Relaxed structures: TiPtGe

In TiPtGe, one Ti atom in 8 was replaced by V, Nb or Ta. All runs used one cell of 24 atoms, in which the atoms and the lattice relaxed.

TiPtGe (F-43m), relaxed in OFR2 (VASP):
{"group": "F-43m", "cell": {"a": 5.923}, "sites": [["Ge", "4b", 0, 0, 0.5], ["Pt", "4d", 0.25, 0.25, 0.75], ["Ti", "4a", 0, 0, 0]]}

V substituting for Ti in TiPtGe (F-43m), 1 in 8, spin-polarized, relaxed in r2SCAN (our DFT code):
{"group": "F-43m", "cell": {"a": 11.885}, "sites": [["Ge", "4c", 0.25, 0.25, 0.25], ["Ge", "4d", 0.25, 0.25, 0.75], ["Ge", "24f", 0, 0, 0.2493], ["Pt", "16e", 0.1247, 0.1247, 0.1247], ["Pt", "16e", 0.125, 0.125, 0.625], ["Ti", "4b", 0, 0, 0.5], ["Ti", "24g", 0.0001, 0.25, 0.75], ["V", "4a", 0, 0, 0]]}

V substituting for Ti in TiPtGe (F-43m), 1 in 8, spin-polarized, relaxed in PBEsol (our DFT code):
{"group": "F-43m", "cell": {"a": 11.823}, "sites": [["Ge", "4c", 0.25, 0.25, 0.25], ["Ge", "4d", 0.25, 0.25, 0.75], ["Ge", "24f", 0, 0, 0.2497], ["Pt", "16e", 0.1241, 0.1241, 0.1241], ["Pt", "16e", 0.1251, 0.1251, 0.6251], ["Ti", "4b", 0, 0, 0.5], ["Ti", "24g", 0.0001, 0.25, 0.75], ["V", "4a", 0, 0, 0]]}

V substituting for Ti in TiPtGe (F-43m), 1 in 8, spin-polarized, relaxed in LDA (VASP):
{"group": "F-43m", "cell": {"a": 11.747}, "sites": [["Ge", "4c", 0.25, 0.25, 0.25], ["Ge", "4d", 0.25, 0.25, 0.75], ["Ge", "24f", 0, 0, 0.2498], ["Pt", "16e", 0.1238, 0.1238, 0.1238], ["Pt", "16e", 0.1251, 0.1251, 0.6251], ["Ti", "4b", 0, 0, 0.5], ["Ti", "24g", 0.0001, 0.25, 0.75], ["V", "4a", 0, 0, 0]]}

V substituting for Ti in TiPtGe (F-43m), 1 in 8, spin-polarized, relaxed in OFR2 (VASP):
{"group": "F-43m", "cell": {"a": 11.833}, "sites": [["Ge", "4c", 0.25, 0.25, 0.25], ["Ge", "4d", 0.25, 0.25, 0.75], ["Ge", "24f", 0, 0, 0.2495], ["Pt", "16e", 0.1244, 0.1244, 0.1244], ["Pt", "16e", 0.125, 0.125, 0.625], ["Ti", "4b", 0, 0, 0.5], ["Ti", "24g", 0.0001, 0.25, 0.75], ["V", "4a", 0, 0, 0]]}

Nb substituting for Ti in TiPtGe (F-43m), 1 in 8, relaxed in r2SCAN (our DFT code):
{"group": "F-43m", "cell": {"a": 11.922}, "sites": [["Ge", "4c", 0.25, 0.25, 0.25], ["Ge", "4d", 0.25, 0.25, 0.75], ["Ge", "24f", 0, 0, 0.2518], ["Nb", "4a", 0, 0, 0], ["Pt", "16e", 0.1252, 0.1252, 0.6252], ["Pt", "16e", 0.1253, 0.1253, 0.1253], ["Ti", "4b", 0, 0, 0.5], ["Ti", "24g", 0.0001, 0.25, 0.75]]}

Nb substituting for Ti in TiPtGe (F-43m), 1 in 8, relaxed in PBEsol (our DFT code):
{"group": "F-43m", "cell": {"a": 11.865}, "sites": [["Ge", "4c", 0.25, 0.25, 0.25], ["Ge", "4d", 0.25, 0.25, 0.75], ["Ge", "24f", 0, 0, 0.2518], ["Nb", "4a", 0, 0, 0], ["Pt", "16e", 0.1252, 0.1252, 0.6252], ["Pt", "16e", 0.1253, 0.1253, 0.1253], ["Ti", "4b", 0, 0, 0.5], ["Ti", "24g", 0.0001, 0.25, 0.75]]}

Nb substituting for Ti in TiPtGe (F-43m), 1 in 8, relaxed in LDA (VASP):
{"group": "F-43m", "cell": {"a": 11.793}, "sites": [["Ge", "4c", 0.25, 0.25, 0.25], ["Ge", "4d", 0.25, 0.25, 0.75], ["Ge", "24f", 0, 0, 0.2518], ["Nb", "4a", 0, 0, 0], ["Pt", "16e", 0.1252, 0.1252, 0.6252], ["Pt", "16e", 0.1254, 0.1254, 0.1254], ["Ti", "4b", 0, 0, 0.5], ["Ti", "24g", 0.0001, 0.25, 0.75]]}

Nb substituting for Ti in TiPtGe (F-43m), 1 in 8, relaxed in OFR2 (VASP):
{"group": "F-43m", "cell": {"a": 11.872}, "sites": [["Ge", "4c", 0.25, 0.25, 0.25], ["Ge", "4d", 0.25, 0.25, 0.75], ["Ge", "24f", 0, 0, 0.2516], ["Nb", "4a", 0, 0, 0], ["Pt", "16e", 0.1252, 0.1252, 0.6252], ["Pt", "16e", 0.1253, 0.1253, 0.1253], ["Ti", "4b", 0, 0, 0.5], ["Ti", "24g", 0.0001, 0.25, 0.75]]}

Ta substituting for Ti in TiPtGe (F-43m), 1 in 8, relaxed in r2SCAN (our DFT code):
{"group": "F-43m", "cell": {"a": 11.921}, "sites": [["Ge", "4c", 0.25, 0.25, 0.25], ["Ge", "4d", 0.25, 0.25, 0.75], ["Ge", "24f", 0, 0, 0.2519], ["Pt", "16e", 0.1248, 0.1248, 0.1248], ["Pt", "16e", 0.1252, 0.1252, 0.6252], ["Ta", "4a", 0, 0, 0], ["Ti", "4b", 0, 0, 0.5], ["Ti", "24g", 0, 0.25, 0.75]]}

Ta substituting for Ti in TiPtGe (F-43m), 1 in 8, relaxed in PBEsol (our DFT code):
{"group": "F-43m", "cell": {"a": 11.867}, "sites": [["Ge", "4c", 0.25, 0.25, 0.25], ["Ge", "4d", 0.25, 0.25, 0.75], ["Ge", "24f", 0, 0, 0.2519], ["Pt", "16e", 0.1249, 0.1249, 0.1249], ["Pt", "16e", 0.1252, 0.1252, 0.6252], ["Ta", "4a", 0, 0, 0], ["Ti", "4b", 0, 0, 0.5], ["Ti", "24g", 0, 0.25, 0.75]]}

Ta substituting for Ti in TiPtGe (F-43m), 1 in 8, relaxed in LDA (VASP):
{"group": "F-43m", "cell": {"a": 11.794}, "sites": [["Ge", "4c", 0.25, 0.25, 0.25], ["Ge", "4d", 0.25, 0.25, 0.75], ["Ge", "24f", 0, 0, 0.252], ["Pt", "16e", 0.125, 0.125, 0.125], ["Pt", "16e", 0.1252, 0.1252, 0.6252], ["Ta", "4a", 0, 0, 0], ["Ti", "4b", 0, 0, 0.5], ["Ti", "24g", 0, 0.25, 0.75]]}

Ta substituting for Ti in TiPtGe (F-43m), 1 in 8, relaxed in OFR2 (VASP):
{"group": "F-43m", "cell": {"a": 11.873}, "sites": [["Ge", "4c", 0.25, 0.25, 0.25], ["Ge", "4d", 0.25, 0.25, 0.75], ["Ge", "24f", 0, 0, 0.2518], ["Pt", "16e", 0.1249, 0.1249, 0.1249], ["Pt", "16e", 0.1252, 0.1252, 0.6252], ["Ta", "4a", 0, 0, 0], ["Ti", "4b", 0, 0, 0.5], ["Ti", "24g", 0, 0.25, 0.75]]}
